W2GaP (P4mm)

This crystal was built from W2SiP (P4mm) by replacing Si by Ga.

We optimised the atoms and lattice with plane-wave r2SCAN in our DFT code, keeping the symmetry. We then ran RPA@r2SCAN (VASP) on the result. For comparison we relaxed it with the hybrid HSE06 (our DFT code) and PBEsol (our DFT code).

Computing times, on virtual CPUs of a shared AMD EPYC server
Method | k-points | One run
r2SCAN (our DFT code) | 11×11×6 | 33 s on 1 CPU
r2SCAN (VASP) | 11×11×6 | not given
PBEsol (our DFT code) | 11×11×6 | 25 s on 1 CPU
r2SCAN+rVV10 (VASP) | 11×11×6 | not given
HSE06 (our DFT code) | 9×9×5 | 39 s on 2 CPUs
HSEsol (our DFT code) | 9×9×5 | 38 s on 2 CPUs
RPA@r2SCAN (VASP) | n/a | not given
One run is the wall time to compute the 4-atom cell from scratch, at fixed geometry with those k-points, plus any analysis of its bands, orbitals and charges, which differs between methods. The RPA's time for a cell covers about twenty starts of its program, on the primitive cell and several k-meshes, which count as one run.

The formation energy's elemental references include orthorhombic P. The RPA's numerical error is about 5 meV per atom in a crystal with a clear gap and 15 in one without, or at times three times that, so it doesn't resolve smaller differences. The Fermi velocity is from interpolated bands, which at times puts it 10 to 20% too low. HSE06 tends to make a metal's bands too wide and its moments too large, so a GGA is often nearer to measurement. The density of states is a broadened average over interpolated bands, and can be 20% or more from the value at the Fermi level itself.

{"space_group": "P4mm (No. 99)", "abc_angstrom": [3.15, 3.15, 5.906], "angles": [90, 90, 90], "sites": [["Ga", "1a", 0, 0, 0.5426], ["P", "1b", 0.5, 0.5, 0.8199], ["W", "1a", 0, 0, 0.0083], ["W", "1b", 0.5, 0.5, 0.2966]]}

Property | r2SCAN | HSE06 | PBEsol | RPA@r2SCAN
Formation energy (eV/atom) | −0.064 | −0.084 | −0.154 | −0.085
Volume per atom (Å³) | 14.65 | 14.57 | 14.44 | n/a
Bulk modulus (GPa) | n/a | 186 | 193 | n/a
Density of states at E_F (states/eV per atom) | 0.24 | 0.21 | 0.27 | n/a
Shear modulus (GPa) | n/a | 149 | 143 | n/a
Debye temperature from elasticity (K) | n/a | 450 | 440 | n/a
Highest phonon at Γ (cm⁻¹) | 311 | 325 | 311 | n/a
Mean Fermi velocity (10⁵ m/s) | 3.9 | 3.9 | 4.0 | n/a

It has no band gap in r2SCAN, and the states at the Fermi level are mainly W d. It has none in HSE06 or HSEsol either.

At 0 K, r2SCAN finds no imaginary vibration at the zone centre.